Relaxed structures: GdAg2In

The In and Gd atoms of GdAg2In were arranged in different patterns on the sites that they share. All patterns used one cell of 16 atoms with 8 of these sites, and the atoms and the lattice relaxed.

GdAg2In (P4/mmm), P4/mmm order with 33% unlike pairs, spin-polarized, relaxed in PBEsol:
{"group": "P4/mmm", "cell": {"a": 3.582, "c": 6.748}, "sites": [["Ag", "2h", 0.5, 0.5, 0.2633], ["Gd", "1a", 0, 0, 0], ["In", "1b", 0, 0, 0.5]]}
